Relaxed structures: Ga2PAs

In Ga2PAs, one As atom in 8 was replaced by Si, Sb or Te. All runs used one cell of 32 atoms, in which the atoms and the lattice relaxed.

Si substituting for As in Ga2PAs (P-4m2), 1 in 8, relaxed in PBEsol:
{"group": "I-42m", "cell": {"a": 11.076, "c": 11.099}, "sites": [["As", "2b", 0, 0, 0.5], ["As", "4c", 0, 0.5, 0], ["As", "8i", 0.2495, 0.2495, 0.9991], ["Ga", "8i", 0.1214, 0.1214, 0.8729], ["Ga", "8i", 0.1251, 0.1251, 0.3699], ["Ga", "16j", 0.1249, 0.3743, 0.1295], ["P", "16j", 0.0008, 0.25, 0.7499], ["Si", "2a", 0, 0, 0]]}

Sb substituting for As in Ga2PAs (P-4m2), 1 in 8, relaxed in PBEsol:
{"group": "I-42m", "cell": {"a": 11.145, "c": 11.161}, "sites": [["As", "2b", 0, 0, 0.5], ["As", "4c", 0, 0.5, 0], ["As", "8i", 0.2484, 0.2484, 0.4999], ["Ga", "8i", 0.1241, 0.1241, 0.3709], ["Ga", "8i", 0.1313, 0.1313, 0.8636], ["Ga", "16j", 0.1237, 0.375, 0.1284], ["P", "16j", 0.0002, 0.2519, 0.7478], ["Sb", "2a", 0, 0, 0]]}

Te substituting for As in Ga2PAs (P-4m2), 1 in 8, relaxed in PBEsol:
{"group": "I-42m", "cell": {"a": 11.188, "c": 11.164}, "sites": [["As", "2b", 0, 0, 0.5], ["As", "4c", 0, 0.5, 0], ["As", "8i", 0.2483, 0.2483, 0.5012], ["Ga", "8i", 0.1241, 0.1241, 0.3711], ["Ga", "8i", 0.1358, 0.1358, 0.8589], ["Ga", "16j", 0.1235, 0.3755, 0.1286], ["P", "16j", 0.0009, 0.252, 0.2524], ["Te", "2a", 0, 0, 0]]}
